Crystal record: WSeO6 (P21)

This crystal was built from WMoO6 (P21; itself made from WO3 by substitution) by replacing Mo by Se.

The geometry is from PBEsol (VASP, 520 eV cutoff) under symmetry constraints. Values from the machine-learned potential PET-OMat-S follow a separate relaxation.

Computing times, on virtual CPUs of a shared server
Method | k-points | One run
PBEsol (VASP) | 7×4×4 | 4.5 min on 2 CPUs
PET-OMat-S | n/a | under 1 s on 1 CPU
One run is the wall time to compute the 16-atom cell from scratch, at fixed geometry with those k-points, plus any analysis of its bands, orbitals and charges, which differs between methods.

A machine-learned potential finds that this structure, once disturbed, distorts and gains at least 29 meV per atom. Spin-orbit coupling is left out of the properties listed below, though the crystal holds W.

The crystal is monoclinic (P21). Its primitive cell in fractional coordinates:
a, b, c = 4.094, 7.341, 6.979 Å; α, β, γ = 90°, 90.04°, 90°
O 0.5103 0.7472 0.0063
O 0.5136 0.7365 0.5004
O 0.4864 0.2365 0.4996
O 0.4897 0.2472 0.9937
O 0.0066 0.4982 0.4196
O 0.9934 0.9982 0.5804
O 0.0174 0.8003 0.2704
O 0.9992 0.4952 0.0426
O 0.9903 0.187 0.2583
O 0.0097 0.687 0.7417
O 0.9826 0.3003 0.7296
O 0.0008 0.9952 0.9574
Se 0.1049 0.2869 0.482
Se 0.8951 0.7869 0.518
W 0.0828 0.7486 0.0076
W 0.9172 0.2486 0.9924

Property | PBEsol | PET-OMat-S
Band gap (eV) | 0.60 | n/a
Formation energy (eV/atom) | −1.182 | n/a
Volume per atom (Å³) | 13.11 | 13.59
Bulk modulus (GPa) | n/a | 69

In PBEsol the gap is indirect; the valence edge is mainly O p; the conduction edge is mainly O p. r2SCAN in the program VASP has no result, as its relaxation didn't settle in 14 steps.

At 0 K, PET-OMat-S finds it unstable, with imaginary vibration in a supercell of 32 atoms (down to 110i cm⁻¹).